Relaxed structures: PbTiO3

In PbTiO3, one Ti atom in 8 was replaced by P, Se or Sr. All runs used one cell of 40 atoms, in which the atoms and the lattice relaxed.

P substituting for Ti in PbTiO3 (P4mm), 1 in 8, spin-polarized, relaxed in r2SCAN:
{"group": "I4mm", "cell": {"a": 10.767, "c": 8.999}, "sites": [["O", "2a", 0, 0, 0.1662], ["O", "2a", 0, 0, 0.6778], ["O", "4b", 0, 0.5, 0.1827], ["O", "8c", 0.1094, 0.1094, 0.9474], ["O", "8c", 0.1262, 0.1262, 0.4353], ["O", "8c", 0.2467, 0.2467, 0.6848], ["O", "16e", 0.1244, 0.3718, 0.9362], ["P", "2a", 0, 0, 0.9937], ["Pb", "8d", 0, 0.2459, 0.7634], ["Pb", "8d", 0, 0.2519, 0.259], ["Ti", "2a", 0, 0, 0.486], ["Ti", "4b", 0, 0.5, 0.488], ["Ti", "8c", 0.2488, 0.2488, 0.49]]}

P substituting for Ti in PbTiO3 (P4mm), 1 in 8, spin-polarized, relaxed in PBEsol (doubtful):
{"group": "I4mm", "cell": {"a": 10.846, "c": 8.491}, "sites": [["O", "2a", 0, 0, 0.4305], ["O", "2a", 0, 0, 0.9306], ["O", "4b", 0, 0.5, 0.4421], ["O", "8c", 0.1092, 0.1092, 0.7013], ["O", "8c", 0.1266, 0.1266, 0.1866], ["O", "8c", 0.2459, 0.2459, 0.4438], ["O", "16e", 0.1241, 0.372, 0.6899], ["P", "2a", 0, 0, 0.7454], ["Pb", "8d", 0, 0.2446, 0.505], ["Pb", "8d", 0, 0.2541, 0.9978], ["Ti", "2a", 0, 0, 0.2259], ["Ti", "4b", 0, 0.5, 0.2327], ["Ti", "8c", 0.2476, 0.2476, 0.234]]}

P substituting for Ti in PbTiO3 (P4mm), 1 in 8, spin-polarized, relaxed in r2SCAN+rVV10 (doubtful: it relaxed to a cell whose proportions differ from the given one's by over 8%):
{"group": "I4mm", "cell": {"a": 10.899, "c": 8.387}, "sites": [["O", "2a", 0, 0, 0.4295], ["O", "2a", 0, 0, 0.9335], ["O", "4b", 0, 0.5, 0.4439], ["O", "8c", 0.1085, 0.1085, 0.7026], ["O", "8c", 0.1269, 0.1269, 0.1862], ["O", "8c", 0.2456, 0.2456, 0.4459], ["O", "16e", 0.1239, 0.3719, 0.6909], ["P", "2a", 0, 0, 0.747], ["Pb", "8d", 0, 0.2434, 0.5041], ["Pb", "8d", 0, 0.2551, 0.9949], ["Ti", "2a", 0, 0, 0.2222], ["Ti", "4b", 0, 0.5, 0.2315], ["Ti", "8c", 0.2467, 0.2467, 0.2326]]}

Se substituting for Ti in PbTiO3 (P4mm), 1 in 8, relaxed in r2SCAN:
40
Lattice="-0.065 0.065 9.0154 7.7338 0.0154 4.453 0.0154 7.7338 -4.453" pbc="T T T"
O 1.903 5.844 -0.672
Pb 3.779 3.909 0.131
Pb 0.06 7.706 0.232
O 1.946 0.008 1.631
O 3.864 1.925 1.631
O 5.803 3.906 1.602
O 7.715 5.818 1.602
O 0.234 5.824 1.697
O 3.877 5.822 1.676
O 5.798 7.744 1.676
O 0.017 1.873 1.787
O 1.999 3.854 1.787
Ti 5.786 5.834 2.127
Ti 1.915 1.957 2.185
Ti 1.981 5.831 2.276
O 5.761 1.984 3.781
O 5.84 5.781 3.844
O 1.937 1.935 3.932
O 1.953 5.858 4.035
Pb 3.803 0.068 4.633
Pb 7.696 0.108 4.584
Pb -0.03 3.901 4.64
Pb 3.9 3.827 4.685
Pb 7.638 3.982 4.744
O 1.942 0.057 6.245
O 3.815 1.93 6.245
O 5.782 3.653 6.15
O 1.899 3.924 6.195
O 3.829 5.903 6.285
O 5.718 7.791 6.285
Ti 1.793 5.883 6.616
Se 5.558 6.063 6.648
Ti 5.774 1.906 6.729
Ti 1.88 1.992 6.658
O 5.584 6.036 8.332
O 1.901 1.971 8.407
O 5.748 1.934 8.488
Pb 3.667 0.204 9.019
O 7.682 1.988 10.648
Ti 5.722 2.094 11.069

Se substituting for Ti in PbTiO3 (P4mm), 1 in 8, relaxed in PBEsol:
40
Lattice="-0.0525 0.0525 8.7964 7.7168 0.0159 4.3554 0.0159 7.7168 -4.3554" pbc="T T T"
O 1.91 5.813 -0.61
Pb 3.775 3.899 0.082
Pb 0.051 7.7 0.176
O 1.935 0.011 1.621
O 3.852 1.928 1.621
O 5.796 3.894 1.576
O 3.872 5.803 1.633
O 7.703 5.8 1.576
O 5.793 7.724 1.633
O 0.007 1.885 1.733
O 1.978 3.856 1.733
O 0.19 5.815 1.69
Ti 1.912 1.951 2.112
Ti 5.774 5.822 2.06
Ti 1.97 5.818 2.196
O 5.767 1.97 3.745
O 5.815 5.781 3.785
O 1.93 1.934 3.869
O 1.967 5.83 3.96
Pb 7.681 0.104 4.437
Pb 3.803 0.061 4.479
Pb 3.88 3.829 4.531
Pb -0.024 3.888 4.482
Pb 7.639 3.957 4.59
O 5.765 3.689 6.046
O 1.945 0.043 6.102
O 3.82 1.918 6.102
O -0.038 1.956 6.052
O 1.908 3.902 6.052
O 3.82 5.871 6.119
Ti 1.81 5.856 6.444
Se 5.601 5.995 6.449
Ti 1.884 1.98 6.485
Ti 5.762 1.909 6.552
O 1.891 1.973 8.243
O 5.629 5.967 8.154
O 5.75 1.913 8.315
Pb 3.696 0.167 8.793
O 5.709 0.059 10.474
Ti 5.724 2.07 10.8

Se substituting for Ti in PbTiO3 (P4mm), 1 in 8, relaxed in r2SCAN+rVV10:
40
Lattice="-0.0639 0.0639 8.6425 7.7589 0.0172 4.2699 0.0172 7.7589 -4.2699" pbc="T T T"
O 1.919 5.846 -0.584
Pb 3.772 3.931 0.052
Pb 0.049 7.728 0.166
O 5.832 3.911 1.541
O 7.75 5.83 1.541
O 1.95 0.011 1.594
O 3.874 1.935 1.594
O 3.89 5.834 1.604
O 5.827 7.771 1.604
O 0.01 1.889 1.711
O 1.996 3.875 1.711
O 0.212 5.844 1.669
Ti 5.799 5.862 1.989
Ti 1.917 1.968 2.066
Ti 1.984 5.855 2.158
O 5.798 1.983 3.686
O 5.849 5.812 3.711
O 1.934 1.951 3.826
O 1.988 5.868 3.928
Pb 7.713 0.13 4.322
Pb 3.808 0.077 4.375
Pb -0.04 3.925 4.376
Pb 3.916 3.853 4.436
Pb 7.655 4.006 4.487
O 5.8 3.691 5.939
O 1.956 0.048 5.997
O 3.837 1.929 5.997
O -0.046 1.968 5.954
O 1.917 3.932 5.954
O 3.854 5.922 6.056
O 5.74 7.807 6.056
Ti 1.878 2.007 6.35
Ti 1.799 5.903 6.312
Ti 5.789 1.919 6.428
Se 5.594 6.067 6.37
O 1.896 1.99 8.113
O 5.646 6.015 8.062
O 5.776 1.914 8.197
Pb 3.69 0.195 8.604
Ti 5.741 2.103 10.582

Sr substituting for Ti in PbTiO3 (P4mm), 1 in 8, relaxed in r2SCAN:
{"group": "I4mm", "cell": {"a": 10.839, "c": 9.603}, "sites": [["O", "2a", 0, 0, 0.1747], ["O", "2a", 0, 0, 0.7577], ["O", "4b", 0, 0.5, 0.1719], ["O", "8c", 0.1279, 0.1279, 0.9545], ["O", "8c", 0.1383, 0.1383, 0.3974], ["O", "8c", 0.2257, 0.2257, 0.6685], ["O", "16e", 0.1233, 0.3756, 0.9343], ["Pb", "8d", 0, 0.2434, 0.788], ["Pb", "8d", 0, 0.2513, 0.2623], ["Sr", "2a", 0, 0, 0.5116], ["Ti", "2a", 0, 0, 0.9924], ["Ti", "4b", 0, 0.5, 0.491], ["Ti", "8c", 0.2465, 0.2465, 0.4888]]}

Sr substituting for Ti in PbTiO3 (P4mm), 1 in 8, relaxed in PBEsol:
{"group": "I4mm", "cell": {"a": 10.79, "c": 9.533}, "sites": [["O", "2a", 0, 0, 0.5724], ["O", "2a", 0, 0, 0.9939], ["O", "4b", 0, 0.5, 0.0761], ["O", "8c", 0.1279, 0.1279, 0.7934], ["O", "8c", 0.1384, 0.1384, 0.3547], ["O", "8c", 0.2236, 0.2236, 0.0802], ["O", "16e", 0.1236, 0.3757, 0.815], ["Pb", "8d", 0, 0.2422, 0.9631], ["Pb", "8d", 0, 0.2527, 0.4899], ["Sr", "2a", 0, 0, 0.242], ["Ti", "2a", 0, 0, 0.756], ["Ti", "4b", 0, 0.5, 0.259], ["Ti", "8c", 0.2462, 0.2462, 0.2612]]}

Sr substituting for Ti in PbTiO3 (P4mm), 1 in 8, relaxed in r2SCAN+rVV10:
{"group": "I4mm", "cell": {"a": 10.833, "c": 9.381}, "sites": [["O", "2a", 0, 0, 0.5703], ["O", "2a", 0, 0, 0.9919], ["O", "4b", 0, 0.5, 0.0735], ["O", "8c", 0.1278, 0.1278, 0.7934], ["O", "8c", 0.1386, 0.1386, 0.354], ["O", "8c", 0.226, 0.226, 0.0771], ["O", "16e", 0.1233, 0.3755, 0.815], ["Pb", "8d", 0, 0.2442, 0.9655], ["Pb", "8d", 0, 0.2507, 0.4925], ["Sr", "2a", 0, 0, 0.2419], ["Ti", "2a", 0, 0, 0.758], ["Ti", "4b", 0, 0.5, 0.2596], ["Ti", "8c", 0.2467, 0.2467, 0.2617]]}
